Relaxed structures: TiPtSi

One point defect at a time was put into strained TiPtSi: Si vacancy; Pt-on-Ti antisite; Pt vacancy. The perfect cell has 24 atoms. Its lattice was held, and the atoms relaxed.

TiPtSi (I-4m2), under -0.8% of biaxial strain in the (001) plane (on the ordered crystal's own axes), relaxed in PBE (VASP):
{"group": "I-4m2", "cell": {"a": 4.138, "c": 5.951}, "sites": [["Pt", "2c", 0, 0.5, 0.25], ["Si", "2a", 0, 0, 0], ["Ti", "2b", 0, 0, 0.5]]}

A neutral Si vacancy in TiPtSi (I-4m2), under -0.8% of biaxial strain in the (001) plane (on the ordered crystal's own axes), 24-atom cell, relaxed in PBE (VASP):
{"group": "I-4m2", "cell": {"a": 8.276, "c": 11.901}, "sites": [["Pt", "8i", 0, 0.2497, 0.6241], ["Pt", "8i", 0, 0.2555, 0.1285], ["Si", "2b", 0, 0, 0.5], ["Si", "4f", 0, 0.5, 0.5023], ["Si", "8h", 0.2468, 0.2532, 0.75], ["Ti", "2c", 0, 0.5, 0.25], ["Ti", "2d", 0, 0.5, 0.75], ["Ti", "4e", 0, 0, 0.2508], ["Ti", "8g", 0.2488, 0.2488, 0]]}

A neutral Pt-on-Ti antisite in TiPtSi (I-4m2), under -0.8% of biaxial strain in the (001) plane (on the ordered crystal's own axes), 24-atom cell, spin-polarized, relaxed in PBE (VASP):
{"group": "I-4m2", "cell": {"a": 8.276, "c": 11.901}, "sites": [["Pt", "2d", 0, 0.5, 0.75], ["Pt", "8i", 0, 0.2459, 0.6202], ["Pt", "8i", 0, 0.2489, 0.1259], ["Si", "2a", 0, 0, 0], ["Si", "2b", 0, 0, 0.5], ["Si", "4f", 0, 0.5, 0.004], ["Si", "8h", 0.2495, 0.2505, 0.25], ["Ti", "2c", 0, 0.5, 0.25], ["Ti", "4e", 0, 0, 0.25], ["Ti", "8g", 0.2472, 0.2472, 0]]}

A neutral Pt vacancy in TiPtSi (I-4m2), under -0.8% of biaxial strain in the (001) plane (on the ordered crystal's own axes), 24-atom cell, relaxed in PBE (VASP):
{"group": "I-4m2", "cell": {"a": 8.276, "c": 11.901}, "sites": [["Pt", "2a", 0, 0, 0], ["Pt", "4f", 0, 0.5, 0.5014], ["Pt", "8h", 0.2479, 0.2521, 0.75], ["Si", "8i", 0, 0.2508, 0.3744], ["Si", "8i", 0, 0.2542, 0.8734], ["Ti", "8i", 0, 0.2222, 0.6108], ["Ti", "8i", 0, 0.2472, 0.124]]}
